Relaxed structures: Ga8Te3Se5

The amount of Sb in Ga8Te3Se5 was varied, by putting it in place of one Se atom (site 5 of 5) in cells of 48 and 16 atoms. In each cell the atoms and the lattice relaxed.

Ga8Te3Se5 (P3m1), relaxed in rev-vdW-DF2 (VASP):
{"group": "P3m1", "cell": {"a": 3.914, "c": 32.73}, "sites": [["Ga", "1b", "1/3", "2/3", 0.0807], ["Ga", "1b", "1/3", "2/3", 0.1558], ["Ga", "1b", "1/3", "2/3", 0.598], ["Ga", "1b", "1/3", "2/3", 0.6728], ["Ga", "1c", "2/3", "1/3", 0.334], ["Ga", "1c", "2/3", "1/3", 0.4085], ["Ga", "1c", "2/3", "1/3", 0.8392], ["Ga", "1c", "2/3", "1/3", 0.9144], ["Se", "1b", "1/3", "2/3", 0.8049], ["Se", "1b", "1/3", "2/3", 0.9487], ["Se", "1c", "2/3", "1/3", 0.0464], ["Se", "1c", "2/3", "1/3", 0.1902], ["Se", "1c", "2/3", "1/3", 0.7073], ["Te", "1b", "1/3", "2/3", 0.2923], ["Te", "1b", "1/3", "2/3", 0.4503], ["Te", "1c", "2/3", "1/3", 0.5563]]}

Sb substituting for Se (site 5 of 5) in Ga8Te3Se5 (P3m1), 6.67% Sb, spin-polarized, relaxed in r2SCAN+D3(BJ) (VASP):
{"group": "P31m", "cell": {"a": 6.761, "c": 32.493}, "sites": [["Ga", "1a", 0, 0, 0.0804], ["Ga", "1a", 0, 0, 0.1554], ["Ga", "1a", 0, 0, 0.5989], ["Ga", "1a", 0, 0, 0.6737], ["Ga", "2b", "1/3", "2/3", 0.0803], ["Ga", "2b", "1/3", "2/3", 0.1554], ["Ga", "2b", "1/3", "2/3", 0.5989], ["Ga", "2b", "1/3", "2/3", 0.6736], ["Ga", "3c", 0, 0.3333, 0.4081], ["Ga", "3c", 0, 0.3333, 0.3338], ["Ga", "3c", 0, 0.3353, 0.8391], ["Ga", "3c", 0, 0.3378, 0.9146], ["Sb", "1a", 0, 0, 0.9525], ["Se", "1a", 0, 0, 0.8061], ["Se", "2b", "1/3", "2/3", 0.805], ["Se", "2b", "1/3", "2/3", 0.9454], ["Se", "3c", 0, 0.3332, 0.0471], ["Se", "3c", 0, 0.3333, 0.189], ["Se", "3c", 0, 0.3335, 0.707], ["Te", "1a", 0, 0, 0.2929], ["Te", "1a", 0, 0, 0.4492], ["Te", "2b", "1/3", "2/3", 0.2929], ["Te", "2b", "1/3", "2/3", 0.4491], ["Te", "3c", 0, 0.3333, 0.558]]}

Sb substituting for Se (site 5 of 5) in Ga8Te3Se5 (P3m1), 6.67% Sb, spin-polarized, relaxed in rev-vdW-DF2 (VASP):
{"group": "P31m", "cell": {"a": 6.825, "c": 32.444}, "sites": [["Ga", "1a", 0, 0, 0.08], ["Ga", "1a", 0, 0, 0.1558], ["Ga", "1a", 0, 0, 0.5984], ["Ga", "1a", 0, 0, 0.674], ["Ga", "2b", "1/3", "2/3", 0.0798], ["Ga", "2b", "1/3", "2/3", 0.1558], ["Ga", "2b", "1/3", "2/3", 0.5983], ["Ga", "2b", "1/3", "2/3", 0.6739], ["Ga", "3c", 0, 0.3333, 0.409], ["Ga", "3c", 0, 0.3333, 0.3338], ["Ga", "3c", 0, 0.3358, 0.8384], ["Ga", "3c", 0, 0.336, 0.9147], ["Sb", "1a", 0, 0, 0.954], ["Se", "1a", 0, 0, 0.8046], ["Se", "2b", "1/3", "2/3", 0.8034], ["Se", "2b", "1/3", "2/3", 0.9461], ["Se", "3c", 0, 0.333, 0.0458], ["Se", "3c", 0, 0.3333, 0.1903], ["Se", "3c", 0, 0.3335, 0.708], ["Te", "1a", 0, 0, 0.2921], ["Te", "1a", 0, 0, 0.4508], ["Te", "2b", "1/3", "2/3", 0.2921], ["Te", "2b", "1/3", "2/3", 0.4508], ["Te", "3c", 0, 0.3333, 0.5566]]}

Sb substituting for Se (site 5 of 5) in Ga8Te3Se5 (P3m1), 20% Sb, relaxed in r2SCAN+D3(BJ) (VASP):
16
Lattice="3.889 0 0 -1.9445 3.368 0 0 0 32.9953" pbc="T T T"
Se 1.945 1.123 1.709
Ga 0 2.245 2.795
Ga 0 2.245 5.233
Se 1.945 1.123 6.332
Te 0 2.245 9.745
Ga 1.945 1.123 11.083
Ga 1.945 1.123 13.498
Te 0 2.245 14.837
Te 1.945 1.123 18.381
Ga 0 2.245 19.719
Ga 0 2.245 22.145
Se 1.945 1.123 23.232
Se 0 2.245 26.397
Ga 1.945 1.123 27.501
Ga 1.945 1.123 29.934
Sb 0 2.245 31.422

Sb substituting for Se (site 5 of 5) in Ga8Te3Se5 (P3m1), 20% Sb, relaxed in rev-vdW-DF2 (VASP):
16
Lattice="3.9245 0 0 -1.9623 3.3988 0 0 0 32.9287" pbc="T T T"
Se 1.962 1.133 1.68
Ga 0 2.266 2.795
Ga 0 2.266 5.256
Se 1.962 1.133 6.383
Te 0 2.266 9.68
Ga 1.962 1.133 11.039
Ga 1.962 1.133 13.477
Te 0 2.266 14.84
Te 1.962 1.133 18.277
Ga 0 2.266 19.639
Ga 0 2.266 22.089
Se 1.962 1.133 23.202
Se 0 2.266 26.309
Ga 1.962 1.133 27.442
Ga 1.962 1.133 29.903
Sb 0 2.266 31.42
